Relaxed structures: NbCrAlC

In NbCrAlC, every Nb atom was replaced by Mo, Ta or W. Each began in the structure of NbCrAlC, and the atoms and the lattice relaxed within its symmetry.

NbCrAlC (P63mc), relaxed in PBEsol:
{"group": "P6_3mc", "cell": {"a": 2.975, "c": 13.154}, "sites": [["Al", "2b", "1/3", "2/3", 0.761], ["C", "2a", 0, 0, 0.4871], ["Cr", "2b", "1/3", "2/3", 0.4148], ["Nb", "2b", "1/3", "2/3", 0.0871]]}

NbCrAlC (P63mc), relaxed in r2SCAN:
{"group": "P6_3mc", "cell": {"a": 2.986, "c": 13.234}, "sites": [["Al", "2b", "1/3", "2/3", 0.761], ["C", "2a", 0, 0, 0.4868], ["Cr", "2b", "1/3", "2/3", 0.4146], ["Nb", "2b", "1/3", "2/3", 0.0876]]}

MoCrAlC (P63mc), relaxed in PBEsol:
{"group": "P6_3mc", "cell": {"a": 2.913, "c": 13.019}, "sites": [["Al", "2b", "1/3", "2/3", 0.7569], ["C", "2a", 0, 0, 0.491], ["Cr", "2b", "1/3", "2/3", 0.4147], ["Mo", "2b", "1/3", "2/3", 0.0874]]}

MoCrAlC (P63mc), relaxed in r2SCAN:
{"group": "P6_3mc", "cell": {"a": 2.923, "c": 13.075}, "sites": [["Al", "2b", "1/3", "2/3", 0.7569], ["C", "2a", 0, 0, 0.4908], ["Cr", "2b", "1/3", "2/3", 0.4145], ["Mo", "2b", "1/3", "2/3", 0.0878]]}

TaCrAlC (P63mc), relaxed in PBEsol:
{"group": "P6_3mc", "cell": {"a": 2.972, "c": 13.118}, "sites": [["Al", "2b", "1/3", "2/3", 0.761], ["C", "2a", 0, 0, 0.4874], ["Cr", "2b", "1/3", "2/3", 0.4144], ["Ta", "2b", "1/3", "2/3", 0.0871]]}

WCrAlC (P63mc), relaxed in r2SCAN:
{"group": "P6_3mc", "cell": {"a": 2.92, "c": 13.131}, "sites": [["Al", "2b", "1/3", "2/3", 0.7573], ["C", "2a", 0, 0, 0.4906], ["Cr", "2b", "1/3", "2/3", 0.4142], ["W", "2b", "1/3", "2/3", 0.088]]}
